Relaxed structures: CaS

Biaxial strain was applied to CaS in the (001) plane. Positive strain is tensile. The atoms and the rest of the lattice relaxed, so that the only stress is the imposed one.

CaS (Fm-3m), -1.5% biaxial strain in the (001) plane, relaxed in PBE (Quantum ESPRESSO):
{"group": "I4/mmm", "cell": {"a": 3.975, "c": 5.741}, "sites": [["Ca", "2a", 0, 0, 0], ["S", "2b", 0, 0, 0.5]]}

CaS (Fm-3m), -0.75% biaxial strain in the (001) plane, relaxed in PBE (Quantum ESPRESSO):
{"group": "I4/mmm", "cell": {"a": 4.005, "c": 5.724}, "sites": [["Ca", "2a", 0, 0, 0], ["S", "2b", 0, 0, 0.5]]}

CaS (Fm-3m), +0.75% biaxial strain in the (001) plane, relaxed in PBE (Quantum ESPRESSO):
{"group": "I4/mmm", "cell": {"a": 4.066, "c": 5.691}, "sites": [["Ca", "2a", 0, 0, 0], ["S", "2b", 0, 0, 0.5]]}

CaS (Fm-3m), +1.5% biaxial strain in the (001) plane, relaxed in PBE (Quantum ESPRESSO):
{"group": "I4/mmm", "cell": {"a": 4.096, "c": 5.676}, "sites": [["Ca", "2a", 0, 0, 0], ["S", "2b", 0, 0, 0.5]]}

CaS (Fm-3m), +1.5% biaxial strain in the (001) plane, other dimensions held, relaxed in PBE (Quantum ESPRESSO):
{"group": "I4/mmm", "cell": {"a": 4.096, "c": 5.707}, "sites": [["Ca", "2a", 0, 0, 0], ["S", "2b", 0, 0, 0.5]]}
